Computed properties of Y2PbC (P63/mmc)

Y2PbC was built from Y2SnC (P63/mmc) by replacing Sn by Pb.

Structure relaxed by r2SCAN in our DFT code. Relaxed separately: the hybrid HSE06 (our DFT code), PBEsol (our DFT code) and the machine-learned potential SevenNet-l3i5.

Computing times, on virtual CPUs of a shared AMD EPYC server
Method | k-points | One run
r2SCAN (our DFT code) | 13×13×3 | 46 s on 1 CPU
r2SCAN (VASP) | 13×13×3 | not given
PBEsol (our DFT code) | 13×13×3 | 35 s on 1 CPU
MS0 (VASP) | 13×13×3 | not given
r2SCAN+SOC (our DFT code) | 13×13×3 | 43 s on 2 CPUs
HSE06 (our DFT code) | 11×11×3 | 32 s on 8 CPUs
HISS (our DFT code) | 11×11×3 | 31 s on 8 CPUs
SevenNet-l3i5 | n/a | under 1 s on 1 CPU
One run is the wall time to compute the 8-atom cell from scratch, at fixed geometry with those k-points, plus any analysis of its bands, orbitals and charges, which differs between methods.

The formation energy's elemental references include diamond-cubic C. HSE06 tends to make a metal's bands too wide and its moments too large, so a GGA is often nearer to measurement. The density of states is a broadened average over interpolated bands, and can be 20% or more from the value at the Fermi level itself.

Formation energy (eV/atom): r2SCAN gives −0.709, HSE06 gives −0.656, PBEsol gives −0.565, SevenNet-l3i5 gives −0.557
Volume per atom (Å³): r2SCAN gives 22.97, HSE06 gives 22.85, PBEsol gives 22.30, SevenNet-l3i5 gives 22.95
Bulk modulus (GPa): r2SCAN gives 80, HSE06 gives 80, PBEsol gives 80, SevenNet-l3i5 gives 78
Density of states at E_F (states/eV per atom): r2SCAN gives 0.37, HSE06 gives 0.35, PBEsol gives 0.42
Shear modulus (GPa): r2SCAN gives 51, HSE06 gives 52, PBEsol gives 49, SevenNet-l3i5 gives 42
Debye temperature from elasticity (K): r2SCAN gives 308, HSE06 gives 312, PBEsol gives 302, SevenNet-l3i5 gives 281
Highest phonon at Γ (cm⁻¹): HSE06 gives 504, PBEsol gives 488, SevenNet-l3i5 gives 398

It has no band gap in r2SCAN, and the states at the Fermi level are mainly Y d. It has none in HSE06 or HISS either.

At 0 K, PBEsol finds no imaginary vibration at the zone centre.

The crystal is hexagonal (P63/mmc). Its primitive cell in POSCAR format:
Y2PbC
1.0
1.8275 0 3.1653
1.8275 0 -3.1653
0 15.8834 0
C Y Pb
2 4 2
Direct
0 0 0
0 0 0.5
0.3333 0.6667 0.5839
0.6667 0.3333 0.4161
0.6667 0.3333 0.0839
0.3333 0.6667 0.9161
0.3333 0.6667 0.25
0.6667 0.3333 0.75